Relaxed structures: ZrTa2Rh9

A uniaxial stress strained ZrTa2Rh9 along [11-20]. Positive strain is tensile. Indices refer to the conventional cell of the ordered crystal (P-3m1). On the cubic axes of the simpler crystal in which Zr and Ta aren't told apart, [11-20] is of the type <110>. The atoms and the rest of the lattice relaxed, so that the only stress is the imposed one.

ZrTa2Rh9 (P-3m1), relaxed in HSE03:
{"group": "P-3m1", "cell": {"a": 5.475, "c": 6.703}, "sites": [["Rh", "3e", 0, 0.5, 0], ["Rh", "6i", 0.1686, 0.3372, 0.3379], ["Ta", "2d", "1/3", "2/3", 0.6693], ["Zr", "1a", 0, 0, 0]]}

ZrTa2Rh9 (P-3m1), -2% uniaxial strain along [11-20], relaxed in r2SCAN:
{"group": "C2/m", "cell": {"a": 9.574, "b": 5.384, "c": 6.755, "beta": 90.37}, "sites": [["Rh", "2b", 0, 0.5, 0], ["Rh", "4e", 0.25, 0.25, 0], ["Rh", "4i", 0.1689, 0, 0.338], ["Rh", "8j", 0.0843, 0.2524, 0.662], ["Ta", "4i", 0.1664, 0.5, 0.3306], ["Zr", "2a", 0, 0, 0]]}

ZrTa2Rh9 (P-3m1), -2% uniaxial strain along [11-20], relaxed in PBEsol:
{"group": "C2/m", "cell": {"a": 9.524, "b": 5.356, "c": 6.719, "beta": 90.38}, "sites": [["Rh", "2b", 0, 0.5, 0], ["Rh", "4e", 0.25, 0.25, 0], ["Rh", "4i", 0.1688, 0, 0.3376], ["Rh", "8j", 0.0842, 0.2522, 0.6624], ["Ta", "4i", 0.1664, 0.5, 0.3308], ["Zr", "2a", 0, 0, 0]]}

ZrTa2Rh9 (P-3m1), -2% uniaxial strain along [11-20], relaxed in HSE06:
{"group": "C2/m", "cell": {"a": 9.531, "b": 5.361, "c": 6.725, "beta": 90.34}, "sites": [["Rh", "2b", 0, 0.5, 0], ["Rh", "4e", 0.25, 0.25, 0], ["Rh", "4i", 0.1688, 0, 0.3378], ["Rh", "8j", 0.0843, 0.2523, 0.6621], ["Ta", "4i", 0.1664, 0.5, 0.3307], ["Zr", "2a", 0, 0, 0]]}

ZrTa2Rh9 (P-3m1), -2% uniaxial strain along [11-20], relaxed in HSE03:
{"group": "C2/m", "cell": {"a": 9.539, "b": 5.365, "c": 6.73, "beta": 90.34}, "sites": [["Rh", "2b", 0, 0.5, 0], ["Rh", "4e", 0.25, 0.25, 0], ["Rh", "4i", 0.1688, 0, 0.3378], ["Rh", "8j", 0.0843, 0.2523, 0.6622], ["Ta", "4i", 0.1664, 0.5, 0.3307], ["Zr", "2a", 0, 0, 0]]}

ZrTa2Rh9 (P-3m1), -1% uniaxial strain along [11-20], relaxed in r2SCAN:
{"group": "C2/m", "cell": {"a": 9.545, "b": 5.439, "c": 6.742, "beta": 90.18}, "sites": [["Rh", "2b", 0, 0.5, 0], ["Rh", "4e", 0.25, 0.25, 0], ["Rh", "4i", 0.1688, 0, 0.338], ["Rh", "8j", 0.0843, 0.2527, 0.662], ["Ta", "4i", 0.1665, 0.5, 0.3306], ["Zr", "2a", 0, 0, 0]]}

ZrTa2Rh9 (P-3m1), -1% uniaxial strain along [11-20], relaxed in PBEsol:
{"group": "C2/m", "cell": {"a": 9.495, "b": 5.411, "c": 6.706, "beta": 90.19}, "sites": [["Rh", "2b", 0, 0.5, 0], ["Rh", "4e", 0.25, 0.25, 0], ["Rh", "4i", 0.1686, 0, 0.3376], ["Rh", "8j", 0.0843, 0.2525, 0.6624], ["Ta", "4i", 0.1665, 0.5, 0.3308], ["Zr", "2a", 0, 0, 0]]}

ZrTa2Rh9 (P-3m1), -1% uniaxial strain along [11-20], relaxed in HSE06:
{"group": "C2/m", "cell": {"a": 9.504, "b": 5.416, "c": 6.711, "beta": 90.17}, "sites": [["Rh", "2b", 0, 0.5, 0], ["Rh", "4e", 0.25, 0.25, 0], ["Rh", "4i", 0.1687, 0, 0.3378], ["Rh", "8j", 0.0843, 0.2526, 0.6621], ["Ta", "4i", 0.1665, 0.5, 0.3308], ["Zr", "2a", 0, 0, 0]]}

ZrTa2Rh9 (P-3m1), -1% uniaxial strain along [11-20], relaxed in HSE03:
{"group": "C2/m", "cell": {"a": 9.511, "b": 5.42, "c": 6.717, "beta": 90.17}, "sites": [["Rh", "2b", 0, 0.5, 0], ["Rh", "4e", 0.25, 0.25, 0], ["Rh", "4i", 0.1687, 0, 0.3378], ["Rh", "8j", 0.0843, 0.2526, 0.6621], ["Ta", "4i", 0.1665, 0.5, 0.3307], ["Zr", "2a", 0, 0, 0]]}

ZrTa2Rh9 (P-3m1), +1% uniaxial strain along [11-20], relaxed in r2SCAN:
{"group": "C2/m", "cell": {"a": 9.487, "b": 5.549, "c": 6.716, "beta": 90.19}, "sites": [["Rh", "2b", 0, 0.5, 0], ["Rh", "4e", 0.25, 0.25, 0], ["Rh", "4i", 0.1686, 0, 0.6619], ["Rh", "8j", 0.0844, 0.2535, 0.3381], ["Ta", "4i", 0.1668, 0.5, 0.6694], ["Zr", "2a", 0, 0, 0]]}

ZrTa2Rh9 (P-3m1), +1% uniaxial strain along [11-20], relaxed in PBEsol:
{"group": "C2/m", "cell": {"a": 9.437, "b": 5.52, "c": 6.681, "beta": 90.19}, "sites": [["Rh", "2b", 0, 0.5, 0], ["Rh", "4e", 0.25, 0.25, 0], ["Rh", "4i", 0.1684, 0, 0.6623], ["Rh", "8j", 0.0843, 0.2532, 0.3377], ["Ta", "4i", 0.1668, 0.5, 0.6691], ["Zr", "2a", 0, 0, 0]]}

ZrTa2Rh9 (P-3m1), +1% uniaxial strain along [11-20], relaxed in HSE06:
{"group": "C2/m", "cell": {"a": 9.448, "b": 5.525, "c": 6.686, "beta": 90.18}, "sites": [["Rh", "2b", 0, 0.5, 0], ["Rh", "4e", 0.25, 0.25, 0], ["Rh", "4i", 0.1685, 0, 0.662], ["Rh", "8j", 0.0843, 0.2533, 0.3379], ["Ta", "4i", 0.1668, 0.5, 0.6692], ["Zr", "2a", 0, 0, 0]]}

ZrTa2Rh9 (P-3m1), +1% uniaxial strain along [11-20], relaxed in HSE03:
{"group": "C2/m", "cell": {"a": 9.455, "b": 5.53, "c": 6.691, "beta": 90.18}, "sites": [["Rh", "2b", 0, 0.5, 0], ["Rh", "4e", 0.25, 0.25, 0], ["Rh", "4i", 0.1685, 0, 0.662], ["Rh", "8j", 0.0843, 0.2533, 0.3379], ["Ta", "4i", 0.1668, 0.5, 0.6693], ["Zr", "2a", 0, 0, 0]]}

ZrTa2Rh9 (P-3m1), +2% uniaxial strain along [11-20], relaxed in r2SCAN:
{"group": "C2/m", "cell": {"a": 9.458, "b": 5.604, "c": 6.703, "beta": 90.39}, "sites": [["Rh", "2b", 0, 0.5, 0], ["Rh", "4e", 0.25, 0.25, 0], ["Rh", "4i", 0.1684, 0, 0.6618], ["Rh", "8j", 0.0844, 0.2539, 0.3381], ["Ta", "4i", 0.1669, 0.5, 0.6694], ["Zr", "2a", 0, 0, 0]]}

ZrTa2Rh9 (P-3m1), +2% uniaxial strain along [11-20], relaxed in PBEsol:
{"group": "C2/m", "cell": {"a": 9.409, "b": 5.574, "c": 6.669, "beta": 90.39}, "sites": [["Rh", "2b", 0, 0.5, 0], ["Rh", "4e", 0.25, 0.25, 0], ["Rh", "4i", 0.1682, 0, 0.6622], ["Rh", "8j", 0.0843, 0.2536, 0.3377], ["Ta", "4i", 0.1669, 0.5, 0.6692], ["Zr", "2a", 0, 0, 0]]}

ZrTa2Rh9 (P-3m1), +2% uniaxial strain along [11-20], relaxed in HSE06:
{"group": "C2/m", "cell": {"a": 9.42, "b": 5.58, "c": 6.673, "beta": 90.35}, "sites": [["Rh", "2b", 0, 0.5, 0], ["Rh", "4e", 0.25, 0.25, 0], ["Rh", "4i", 0.1684, 0, 0.6619], ["Rh", "8j", 0.0843, 0.2537, 0.338], ["Ta", "4i", 0.1669, 0.5, 0.6692], ["Zr", "2a", 0, 0, 0]]}

ZrTa2Rh9 (P-3m1), +2% uniaxial strain along [11-20], relaxed in HSE03:
{"group": "C2/m", "cell": {"a": 9.427, "b": 5.584, "c": 6.678, "beta": 90.35}, "sites": [["Rh", "2b", 0, 0.5, 0], ["Rh", "4e", 0.25, 0.25, 0], ["Rh", "4i", 0.1684, 0, 0.662], ["Rh", "8j", 0.0843, 0.2537, 0.338], ["Ta", "4i", 0.1669, 0.5, 0.6693], ["Zr", "2a", 0, 0, 0]]}

ZrTa2Rh9 (P-3m1), +2% uniaxial strain along [11-20], other dimensions held, relaxed in r2SCAN:
{"group": "C2/m", "cell": {"a": 9.516, "b": 5.604, "c": 6.729, "beta": 90.0}, "sites": [["Rh", "2b", 0, 0.5, 0], ["Rh", "4e", 0.25, 0.25, 0], ["Rh", "4i", 0.1685, 0, 0.3384], ["Rh", "8j", 0.0845, 0.2539, 0.6617], ["Ta", "4i", 0.1669, 0.5, 0.3305], ["Zr", "2a", 0, 0, 0]]}

ZrTa2Rh9 (P-3m1), +2% uniaxial strain along [11-20], other dimensions held, relaxed in PBEsol:
{"group": "C2/m", "cell": {"a": 9.466, "b": 5.574, "c": 6.693, "beta": 90.0}, "sites": [["Rh", "2b", 0, 0.5, 0], ["Rh", "4e", 0.25, 0.25, 0], ["Rh", "4i", 0.1683, 0, 0.662], ["Rh", "8j", 0.0844, 0.2536, 0.3378], ["Ta", "4i", 0.1669, 0.5, 0.6692], ["Zr", "2a", 0, 0, 0]]}

ZrTa2Rh9 (P-3m1), +2% uniaxial strain along [11-20], other dimensions held, relaxed in HSE06:
{"group": "C2/m", "cell": {"a": 9.476, "b": 5.58, "c": 6.698, "beta": 90.0}, "sites": [["Rh", "2b", 0, 0.5, 0], ["Rh", "4e", 0.25, 0.25, 0], ["Rh", "4i", 0.1685, 0, 0.3383], ["Rh", "8j", 0.0844, 0.2537, 0.6619], ["Ta", "4i", 0.1668, 0.5, 0.3307], ["Zr", "2a", 0, 0, 0]]}

ZrTa2Rh9 (P-3m1), +2% uniaxial strain along [11-20], other dimensions held, relaxed in HSE03:
{"group": "C2/m", "cell": {"a": 9.483, "b": 5.584, "c": 6.703, "beta": 90.0}, "sites": [["Rh", "2b", 0, 0.5, 0], ["Rh", "4e", 0.25, 0.25, 0], ["Rh", "4i", 0.1685, 0, 0.3383], ["Rh", "8j", 0.0845, 0.2537, 0.6619], ["Ta", "4i", 0.1669, 0.5, 0.3306], ["Zr", "2a", 0, 0, 0]]}
